Relaxed structures: GaAlAs2

Biaxial strain was applied to GaAlAs2 in the (001) plane. Positive strain is tensile. The atoms and the rest of the lattice relaxed, so that the only stress is the imposed one.

GaAlAs2 (P-4m2), -0.5% biaxial strain in the (001) plane, relaxed in PBE (VASP):
{"group": "P-4m2", "cell": {"a": 4.042, "c": 5.758}, "sites": [["Al", "1a", 0, 0, 0], ["As", "2g", 0, 0.5, 0.7515], ["Ga", "1c", 0.5, 0.5, 0.5]]}

GaAlAs2 (P-4m2), -1% biaxial strain in the (001) plane, relaxed in PBE (VASP):
{"group": "P-4m2", "cell": {"a": 4.022, "c": 5.783}, "sites": [["Al", "1a", 0, 0, 0], ["As", "2g", 0, 0.5, 0.7514], ["Ga", "1c", 0.5, 0.5, 0.5]]}

GaAlAs2 (P-4m2), -1.5% biaxial strain in the (001) plane, relaxed in PBE (VASP):
{"group": "P-4m2", "cell": {"a": 4.001, "c": 5.809}, "sites": [["Al", "1a", 0, 0, 0], ["As", "2g", 0, 0.5, 0.7513], ["Ga", "1c", 0.5, 0.5, 0.5]]}

GaAlAs2 (P-4m2), -1.5% biaxial strain in the (001) plane, other dimensions held, relaxed in PBE (VASP):
{"group": "P-4m2", "cell": {"a": 4.001, "c": 5.732}, "sites": [["Al", "1a", 0, 0, 0], ["As", "2g", 0, 0.5, 0.7514], ["Ga", "1c", 0.5, 0.5, 0.5]]}
